Trigonal VZrPt2S8 from first principles

VZrPt2S8 was derived from VSnPt2S8 (P3m1; itself made from PtS2 by substitution) by replacing Sn by Zr.

Method
r2SCAN+D3(BJ): meta-GGA DFT (VASP), gave the structure
optPBE-vdW: plane-wave DFT (VASP), relaxed for itself

Computing times, on virtual CPUs of a shared AMD EPYC server
Method | k-points | One run
r2SCAN+D3(BJ) (VASP) | 11×11×2 | not given
r2SCAN+D3(BJ) (GPAW) | 11×11×2 | 8.2 min on 8 CPUs
optPBE-vdW (VASP) | 11×11×2 | not given
r2SCAN+rVV10 (VASP) | 11×11×2 | not given
PBEsol+DMFT (w2dynamics) | 12×12×2 | not given
One run is the wall time to compute the 12-atom cell from scratch, at fixed geometry with those k-points, plus any analysis of its bands, orbitals and charges, which differs between methods. DMFT's k-points and times are for primitive cells, which can have fewer atoms, and one run covers its bands and all the iterations of its loop.

r2SCAN+D3(BJ) tends to overstate a metal's moments. The formation energy's elemental references include the S8 molecule. optPBE-vdW is a nonlocal van der Waals functional whose exchange was fitted to molecular dimers. The density of states is a broadened average over interpolated bands, and can be 20% or more from the value at the Fermi level itself. The spins were started parallel, and another order may lie lower. The k-mesh alone can make changes of about 3% in the density of states, so its trend here is hardly resolved.

Structure
The crystal is trigonal (P3m1). Its primitive cell in extended XYZ format, in Å:
12
Lattice="3.528 0 0 -1.764 3.0553 0 0 0 21.4755" pbc="T T T"
S 1.764 1.018 4.158
S 0 2.037 1.546
S 1.764 1.018 9.272
S 0 2.037 6.628
S 1.764 1.018 14.569
S 0 2.037 11.742
S 1.764 1.018 20.413
S 0 2.037 17.582
V 0 0 0.233
Zr 0 0 16.079
Pt 0 0 5.394
Pt 0 0 10.501

Properties
Formation energy (eV/atom): r2SCAN+D3(BJ) gives −0.953, optPBE-vdW gives −0.886
Spin moment per atom (μB): r2SCAN+D3(BJ) gives 0.09, optPBE-vdW gives 0.09
Volume per atom (Å³): r2SCAN+D3(BJ) gives 19.29, optPBE-vdW gives 20.48
Density of states within 0.4 eV of E_F (states/eV per atom): r2SCAN+D3(BJ) gives 0.27, optPBE-vdW gives 0.31

It has no band gap in r2SCAN+D3(BJ), and the states at the Fermi level are mainly V d and S p. The hybrid HSE06+D3(BJ) in the program VASP has no result, as it failed a test of convergence. Dynamical mean-field theory (PBEsol+DMFT in w2dynamics; U = 4.9 eV and J = 0.64 eV on V d; a static U of 3 eV on S p) describes the paramagnet at 600 K. Such results depend on U and J, and some true Mott insulators stay metals. The paramagnet is a metal whose quasiparticles are damped, so its mass enhancement is rough. It has a mass enhancement of 1.9 and unscreened d moments of up to 1.1 μB.